Magnetic moments of EuB4O7 (Pmn21)

The starting structure is Materials Project mp-8109.

VASP relaxed the atoms and the lattice in PBE+U, with PBE PAW potentials (B, O, Eu), a 520 eV cutoff, Gaussian smearing of 0.05 eV, U = 6 eV on Eu f and 2×5×5 k-points along the computed cell's own vectors. The spins are collinear and spin–orbit coupling is left out, so no moment has an orbital part. An atom's moment is the part within a sphere round it, so the atoms' moments needn't add up to the cell's. In a test, a search of spin orders like the one below ended with antiparallel spins for three in four known antiferromagnets, and with parallel ones for seven in eight ferromagnets.

Computing times, on virtual CPUs of a shared Intel Xeon server
Method | k-points | Work | Runs | Total CPU time
PBE+U (VASP) | 2×5×5 | 1 cell of 24 atoms, relaxed | 3 | 60 min
A total includes any relaxation, mostly from another method's geometry, and further runs for band edges, spin states, other properties or references, whose cells and meshes can differ.

The PBE+U formation energy is against the pure elements, each relaxed by the same method. It includes the fitted corrections of Wang et al. (2021) that the Materials Project uses: −0.687 eV for each O. In a test on known compounds, such values lay typically 0.05 eV per atom from measured enthalpies, and over 0.18 in one case of ten. It doesn't show whether the crystal is stable against other compounds.

The crystal is orthorhombic (Pmn21). Its 24-atom cell in JSON:
{"lattice_angstrom": [[10.8525, 0.0, 0.0], [0.0, 4.4756, 0.0], [0.0, 0.0, 4.2835]], "species": ["B", "B", "B", "B", "B", "B", "B", "B", "O", "O", "O", "O", "O", "O", "O", "O", "O", "O", "O", "O", "O", "O", "Eu", "Eu"], "fractional": [[0.7488, 0.8228, 0.5057], [0.7512, 0.1772, 0.0057], [0.8783, 0.3258, 0.5314], [0.6217, 0.6742, 0.0314], [0.3783, 0.6742, 0.0314], [0.1217, 0.3258, 0.5314], [0.2488, 0.1772, 0.0057], [0.2512, 0.8228, 0.5057], [0.8575, 0.642, 0.4618], [0.3642, 0.7301, 0.3656], [0.1358, 0.2699, 0.8656], [0.8642, 0.2699, 0.8656], [0.279, 0.8694, 0.862], [0.221, 0.1306, 0.362], [0.779, 0.1306, 0.362], [0.721, 0.8694, 0.862], [0.3575, 0.358, 0.9618], [0.1425, 0.642, 0.4618], [0.5, 0.768, 0.9252], [0.0, 0.232, 0.4252], [0.6358, 0.7301, 0.3656], [0.6425, 0.358, 0.9618], [0.5, 0.211, 0.5091], [0.0, 0.789, 0.0091]]}

Spin moments in μB, in the same order of atoms:
PBE+U: 0.00 0.00 0.00 0.00 0.00 0.00 0.00 0.00 −0.01 −0.01 −0.01 −0.01 0.00 0.00 0.00 0.00 −0.01 −0.01 0.00 0.00 −0.01 −0.01 6.74 6.74

Net spin moment of the 24-atom cell: PBE+U gives 14.00 μB
Formation energy: PBE+U gives −3.001 eV/atom
Volume: PBE+U gives 8.67 Å³ per atom

In PBE+U the state given has parallel spins, and a gap at the computed k-points. Its spins started with sizes of 7 μB on Eu. The crystal was first relaxed from a start with parallel spins, and one other pattern of signs was then tried at that geometry. The first state is the one given. The other had antiparallel spins that cancel, and lay within 1 meV per atom of Eu of it, above or below. So small a difference leaves the true order open. The relaxation kept the symmetry of the atoms and their starting spins. Any distortions of under 0.02 Å were then averaged out.

The measured lattice constant c is 4.24 Å (Machida, 1982; one of 2 reports), while PBE+U gives 4.284 Å. The measured lattice constant b is 4.435 Å (Machida, 1982; one of 2 reports), while PBE+U gives 4.476 Å. The measured lattice constant a is 10.731 Å (Machida, 1982; one of 2 reports), while PBE+U gives 10.853 Å.